Relaxed structures: Fe3Co4

One point defect at a time was put into Fe3Co4: Co-on-Fe antisite (site 1 of 2); Co vacancy (14-fold site); C interstitial. The perfect cell has 35 atoms. Its lattice was held, and the atoms relaxed.

Fe3Co4 (I4/mmm), spin-polarized, relaxed in r2SCAN:
{"group": "I4/mmm", "cell": {"a": 2.831, "c": 19.815}, "sites": [["Co", "4e", 0, 0, 0.2864], ["Co", "4e", 0, 0, 0.4287], ["Fe", "2a", 0, 0, 0], ["Fe", "4e", 0, 0, 0.1439]]}

A neutral Co-on-Fe antisite (site 1 of 2) in Fe3Co4 (I4/mmm), 35-atom cell, spin-polarized, relaxed in r2SCAN:
{"group": "I4/m", "cell": {"a": 6.33, "c": 19.815}, "sites": [["Co", "2a", 0, 0, 0], ["Co", "4e", 0, 0, 0.2863], ["Co", "4e", 0, 0, 0.4289], ["Co", "16i", 0.0997, 0.2996, 0.2135], ["Co", "16i", 0.0998, 0.2995, 0.071], ["Fe", "4e", 0, 0, 0.1432], ["Fe", "8h", 0.1003, 0.3002, 0.5], ["Fe", "16i", 0.0995, 0.3001, 0.3562]]}

A neutral Co-on-Fe antisite (site 1 of 2) in Fe3Co4 (I4/mmm), 35-atom cell, spin-polarized, relaxed in PBEsol:
{"group": "I4/m", "cell": {"a": 6.243, "c": 19.583}, "sites": [["Co", "2a", 0, 0, 0], ["Co", "4e", 0, 0, 0.2874], ["Co", "4e", 0, 0, 0.429], ["Co", "16i", 0.0994, 0.2994, 0.2125], ["Co", "16i", 0.1006, 0.302, 0.0718], ["Fe", "4e", 0, 0, 0.1425], ["Fe", "8h", 0.1039, 0.3013, 0.5], ["Fe", "16i", 0.1, 0.2996, 0.3559]]}

A neutral Co vacancy (14-fold site) in Fe3Co4 (I4/mmm), 35-atom cell, spin-polarized, relaxed in r2SCAN:
{"group": "I4", "cell": {"a": 6.33, "c": 19.815}, "sites": [["Co", "2a", 0, 0, 0.229], ["Co", "2a", 0, 0, 0.3716], ["Co", "2a", 0, 0, 0.514], ["Co", "8c", 0.0988, 0.3002, 0.5858], ["Co", "8c", 0.0994, 0.301, 0.7278], ["Co", "8c", 0.1004, 0.2972, 0.0152], ["Co", "8c", 0.1004, 0.2998, 0.8715], ["Fe", "2a", 0, 0, 0.6565], ["Fe", "2a", 0, 0, 0.7995], ["Fe", "2a", 0, 0, 0.9448], ["Fe", "8c", 0.0974, 0.2925, 0.1543], ["Fe", "8c", 0.0987, 0.3016, 0.4449], ["Fe", "8c", 0.1006, 0.3006, 0.2999]]}

A neutral Co vacancy (14-fold site) in Fe3Co4 (I4/mmm), 35-atom cell, spin-polarized, relaxed in PBEsol:
{"group": "I4", "cell": {"a": 6.243, "c": 19.583}, "sites": [["Co", "2a", 0, 0, 0.2292], ["Co", "2a", 0, 0, 0.3724], ["Co", "2a", 0, 0, 0.5136], ["Co", "8c", 0.0947, 0.3015, 0.587], ["Co", "8c", 0.0979, 0.3021, 0.7272], ["Co", "8c", 0.0995, 0.2912, 0.0147], ["Co", "8c", 0.1008, 0.2998, 0.8716], ["Fe", "2a", 0, 0, 0.6559], ["Fe", "2a", 0, 0, 0.7989], ["Fe", "2a", 0, 0, 0.9434], ["Fe", "8c", 0.0971, 0.3026, 0.4459], ["Fe", "8c", 0.0978, 0.2893, 0.1534], ["Fe", "8c", 0.1006, 0.3004, 0.2999]]}

A neutral C interstitial in Fe3Co4 (I4/mmm), 35-atom cell, spin-polarized, relaxed in r2SCAN:
36
Lattice="-2.8306 -5.6613 0 5.6613 -2.8306 0 -1.4153 4.246 9.9074" pbc="T T T"
Fe 2.831 -8.456 0.004
Fe 2.83 -2.788 0.004
Co 1.406 -7.034 1.392
Co -1.425 -4.205 1.382
Co 1.425 -4.208 1.382
Co 4.255 -4.21 1.392
Co 1.415 -1.376 1.402
Fe -0.042 -5.592 2.804
Fe 2.831 -5.622 2.773
Fe 0.042 -2.821 2.804
Fe 2.856 -2.793 2.88
Fe -0.026 0.041 2.88
Co -1.409 -4.228 4.216
Co 1.409 -4.186 4.216
Co -1.403 -1.709 4.231
Co 1.415 -1.376 4.228
Co 4.233 -1.043 4.231
C -1.415 0.039 4.293
Co -2.831 -2.791 5.735
Co 0.033 -2.825 5.707
Co 2.866 -2.801 5.674
Co -0.035 0.049 5.674
Co 2.798 0.073 5.707
Fe 1.426 -4.211 7.075
Fe -1.402 -1.39 7.084
Fe 1.415 -1.376 7.05
Fe -1.429 1.469 7.084
Fe 1.404 1.459 7.075
Co 0.004 -2.795 8.498
Co -2.831 0.038 8.487
Co 0.001 0.041 8.487
Co 2.826 0.043 8.498
Co 0 2.87 8.507
Fe -1.416 -1.374 9.899
Fe 1.415 -1.376 9.888
Fe -1.415 1.453 9.899

A neutral C interstitial in Fe3Co4 (I4/mmm), 35-atom cell, spin-polarized, relaxed in PBEsol:
36
Lattice="-2.7919 -5.5837 0 5.5837 -2.7919 0 -1.3959 4.1878 9.7917" pbc="T T T"
Fe 2.789 -8.337 0.006
Fe 2.795 -2.753 0.006
Co 1.383 -6.934 1.371
Co 4.201 -4.155 1.371
Co -1.41 -4.149 1.366
Co 1.41 -4.149 1.366
Co 1.396 -1.357 1.387
Fe 2.792 -5.545 2.73
Fe -0.055 -5.515 2.762
Fe 0.055 -2.783 2.762
Fe 2.837 -2.759 2.868
Fe -0.045 0.045 2.868
Co -1.372 -4.172 4.153
Co 1.372 -4.126 4.153
Co -1.376 -1.707 4.162
Co 1.396 -1.357 4.158
Co 4.168 -1.007 4.162
C -1.396 0.039 4.247
Co 2.848 -2.763 5.604
Co -0.056 0.049 5.604
Co -2.792 -2.753 5.694
Co 0.04 -2.791 5.669
Co 2.752 0.076 5.669
Fe 1.415 -4.15 6.992
Fe -1.377 -1.375 7.009
Fe 1.396 -1.357 6.954
Fe 1.377 1.435 6.992
Fe -1.415 1.453 7.009
Co 0.006 -2.758 8.399
Co -2.791 0.038 8.387
Co -0.001 0.04 8.387
Co 2.786 0.044 8.399
Co 0 2.831 8.411
Fe -1.397 -1.357 9.783
Fe 1.396 -1.357 9.768
Fe -1.395 1.435 9.783
